Crystal record: Mn3NiAl4 (C2/m)

Mn3NiAl4 was modelled from Mn3CuAl4 (Pmmm) by replacing Cu by Ni, then rearranging the Mn and Ni atoms into a pattern of space group C2/m.

Method
Structure relaxed by r2SCAN in the program VASP. Relaxed separately: PBEsol (VASP) and the machine-learned potential PET-OMat-S.

Computing times, on virtual CPUs of a shared Intel Xeon server
Method | k-points | One run
r2SCAN (VASP) | 6×6×6 | not given
r2SCAN (GPAW) | 6×6×6 | 56 min on 8 CPUs
PBEsol (VASP) | 6×6×6 | not given
SCAN+rVV10 (VASP) | 6×6×6 | not given
PET-OMat-S | n/a | under 1 s on 1 CPU
PBEsol+DMFT (w2dynamics) | 8×8×8 | not given
One run is the wall time to compute the 16-atom cell from scratch, at fixed geometry with those k-points, plus any analysis of its bands, orbitals and charges, which differs between methods. DMFT's k-points and times are for primitive cells, which can have fewer atoms, and one run covers its bands and all the iterations of its loop.

r2SCAN tends to overstate a metal's moments. The formation energy's elemental references include antiferromagnetic fcc Mn. The density of states is a broadened average over interpolated bands, and can be 20% or more from the value at the Fermi level itself. The spins were started parallel, and another order may lie lower.

Structure
The crystal is monoclinic, C2/m (No. 12), with a = 8.356 Å, b = 6.129 Å, c = 9.166 Å, β = 115.3°. Its sites are Al 8j (0.448, 0.227, 0.132), 8j (0.326, 0.231, 0.380); Mn 4i (0.177, 0, 0.114), 4i (0.715, 0, 0.136), 4i (0.065, 0, 0.376); Ni 4i (0.593, 0, 0.376).

Properties
Formation energy (eV/atom): r2SCAN gives −0.384, PBEsol gives −0.335, PET-OMat-S gives −0.362
Spin moment per atom (μB): r2SCAN gives 1.16, PBEsol gives 0.65
Volume per atom (Å³): r2SCAN gives 13.26, PBEsol gives 12.22, PET-OMat-S gives 12.76
Bulk modulus (GPa): PET-OMat-S gives 118
Density of states within 0.4 eV of E_F (states/eV per atom): r2SCAN gives 0.47, PBEsol gives 0.73

It has no band gap in r2SCAN, and the states at the Fermi level are mainly Mn d. Dynamical mean-field theory (PBEsol+DMFT in w2dynamics; U = 6 eV and J = 0.76 eV on Mn d; U = 8.5 eV and J = 0.93 eV on Ni d) describes the paramagnet at 600 K. Such results depend on U and J. The paramagnet is a bad metal, in which d electrons of Mn scatter too strongly to form quasiparticles, so it has no mass enhancement. It has unscreened d moments of up to 2.4 μB.

Stability
At 0 K, PET-OMat-S finds no imaginary vibration in a supercell of 64 atoms.